Relaxed structures: ScTiNi4Al2

In ScTiNi4Al2, a fraction x of the Al atoms was replaced by Ga. Every composition used one cell of 16 atoms with 4 of these sites, and the atoms and the lattice relaxed.

ScTiNi4Al2 (Amm2), relaxed in r2SCAN:
{"group": "Amm2", "cell": {"a": 7.815, "b": 4.026, "c": 6.977}, "sites": [["Al", "4c", 0.2616, 0, 0.6667], ["Ni", "4c", 0.1771, 0, 0.3333], ["Ni", "4c", 0.3438, 0, 0], ["Sc", "2a", 0, 0, 0.0001], ["Ti", "2b", 0.5, 0, 0.3332]]}

ScTiNi4Al2 (Amm2), relaxed in PBEsol:
{"group": "Amm2", "cell": {"a": 7.732, "b": 4.02, "c": 6.968}, "sites": [["Al", "4c", 0.2616, 0, 0.6667], ["Ni", "4c", 0.1751, 0, 0.3333], ["Ni", "4c", 0.3433, 0, 0.0001], ["Sc", "2a", 0, 0, 0], ["Ti", "2b", 0.5, 0, 0.3332]]}

Sc2Ti2Ni8Al3Ga (Cm), relaxed in PBEsol:
{"group": "Cm", "cell": {"a": 16.969, "b": 4.016, "c": 6.958, "beta": 114.21}, "sites": [["Al", "2a", 0.131, 0, 0.4644], ["Al", "2a", 0.3682, 0, 0.7019], ["Al", "2a", 0.3706, 0.5, 0.2035], ["Ga", "2a", 0.1294, 0.5, 0.9627], ["Ni", "2a", 0.0872, 0.5, 0.2543], ["Ni", "2a", 0.0879, 0, 0.7542], ["Ni", "2a", 0.1718, 0.5, 0.6715], ["Ni", "2a", 0.172, 0, 0.1723], ["Ni", "2a", 0.3283, 0.5, 0.8285], ["Ni", "2a", 0.3288, 0, 0.3285], ["Ni", "2a", 0.4119, 0.5, 0.5788], ["Ni", "2a", 0.4127, 0, 0.0792], ["Sc", "2a", 0.0005, 0.5, 0.5022], ["Sc", "2a", 0.5, 0.5, 0.9982], ["Ti", "2a", 0.2495, 0.5, 0.4139], ["Ti", "2a", 0.2503, 0, 0.9194]]}

ScTiNi4AlGa (Imm2), relaxed in PBEsol:
{"group": "Imm2", "cell": {"a": 4.011, "b": 15.488, "c": 6.949}, "sites": [["Al", "4d", 0, 0.1297, 0.667], ["Ga", "4d", 0, 0.3699, 0.6663], ["Ni", "4d", 0, 0.0883, 0.3336], ["Ni", "4d", 0, 0.172, 0.9996], ["Ni", "4d", 0, 0.3287, 0.0005], ["Ni", "4d", 0, 0.4129, 0.333], ["Sc", "2a", 0, 0, 0.003], ["Sc", "2b", 0, 0.5, 0.997], ["Ti", "4d", 0, 0.2508, 0.3333]]}

Sc2Ti2Ni8AlGa3 (Cm), relaxed in PBEsol:
{"group": "Cm", "cell": {"a": 16.982, "b": 4.006, "c": 6.941, "beta": 114.12}, "sites": [["Al", "2a", 0.3693, 0, 0.7027], ["Ga", "2a", 0.1286, 0.5, 0.9616], ["Ga", "2a", 0.1301, 0, 0.4638], ["Ga", "2a", 0.3709, 0.5, 0.2043], ["Ni", "2a", 0.0873, 0, 0.7539], ["Ni", "2a", 0.0878, 0.5, 0.2546], ["Ni", "2a", 0.1718, 0, 0.1716], ["Ni", "2a", 0.1722, 0.5, 0.6722], ["Ni", "2a", 0.3285, 0, 0.3287], ["Ni", "2a", 0.3287, 0.5, 0.8286], ["Ni", "2a", 0.412, 0, 0.0783], ["Ni", "2a", 0.4125, 0.5, 0.5795], ["Sc", "2a", 0.0004, 0.5, 0.4991], ["Sc", "2a", 0.5, 0.5, 0.0013], ["Ti", "2a", 0.2495, 0, 0.9181], ["Ti", "2a", 0.2503, 0.5, 0.4152]]}

ScTiNi4Ga2 (Amm2), relaxed in r2SCAN:
{"group": "Amm2", "cell": {"a": 7.837, "b": 4.009, "c": 6.948}, "sites": [["Ga", "4c", 0.2577, 0, 0.6667], ["Ni", "4c", 0.1773, 0, 0.3333], ["Ni", "4c", 0.3442, 0, 0], ["Sc", "2a", 0, 0, 0.0001], ["Ti", "2b", 0.5, 0, 0.3332]]}

ScTiNi4Ga2 (Amm2), relaxed in PBEsol:
{"group": "Amm2", "cell": {"a": 7.754, "b": 4.001, "c": 6.934}, "sites": [["Ga", "4c", 0.2585, 0, 0.6667], ["Ni", "4c", 0.1753, 0, 0.3333], ["Ni", "4c", 0.3435, 0, 0.0001], ["Sc", "2a", 0, 0, 0], ["Ti", "2b", 0.5, 0, 0.3332]]}
